Tetragonal CsRbSn4Br10 from first principles

This crystal was modelled from RbSn2Br5 (I4/mcm) by replacing 50% of the Rb by Cs in an ordered pattern.

Method
HSE06: hybrid DFT (VASP), gave the structure
r2SCAN: meta-GGA DFT (VASP), relaxed for itself
SevenNet-0+D3(BJ): machine-learned potential, relaxed for itself
MS2: meta-GGA DFT (VASP), at the HSE06 geometry

Computing times, on virtual CPUs of a shared Intel Xeon server
Method | k-points | One run
HSE06 (VASP) | 2×2×2 | not given
r2SCAN (VASP) | 4×4×4 | not given
MS2 (VASP) | 4×4×4 | not given
TASK (GPAW) | 4×4×4 | 7.9 min on 8 CPUs
N12-SX (VASP) | 2×2×2 | not given
SevenNet-0+D3(BJ) | n/a | under 1 s on 1 CPU
One run is the wall time to compute the 16-atom cell from scratch, at fixed geometry with those k-points, plus any analysis of its bands, orbitals and charges, which differs between methods. Semilocal runs correct the energies, forces and stresses of HSE06 (VASP) for a coarse k-mesh, and a single run's time leaves them out.

The formation energy's elemental references include the Br2 molecule. The HSE06 k-mesh is coarse, which can put its gap about 0.05 eV off.

Structure
data_CsRbSn4Br10
_symmetry_space_group_name_H-M 'I422'
_symmetry_Int_Tables_number 97
_cell_length_a 8.548
_cell_length_b 8.548
_cell_length_c 15.721
_cell_angle_alpha 90
_cell_angle_beta 90
_cell_angle_gamma 90
loop_
_atom_site_label
_atom_site_fract_x
_atom_site_fract_y
_atom_site_fract_z
Br1 0 0 0.2437
Br2 0.3445 0.1673 0.1232
Cs1 0 0 0
Rb1 0 0 0.5
Sn1 0.1853 0.3147 0.25

Sn has 8 Br at 2.72 to 3.62 Å.

Properties
Property | Method and value
Band gap (eV) | HSE06 gives 3.19, r2SCAN gives 2.67, MS2 gives 2.50
Formation energy (eV/atom) | HSE06 gives −1.161, r2SCAN gives −1.281, SevenNet-0+D3(BJ) gives −1.329
Volume per atom (Å³) | HSE06 gives 35.90, r2SCAN gives 34.81, SevenNet-0+D3(BJ) gives 33.28
Bulk modulus (GPa) | SevenNet-0+D3(BJ) gives 13
Harmonic-mean hole mass (m_e) | r2SCAN gives 1.71

In HSE06 the gap is indirect; the conduction edge is mainly Sn p.

Stability
At 0 K, SevenNet-0+D3(BJ) finds no imaginary vibration at the zone centre.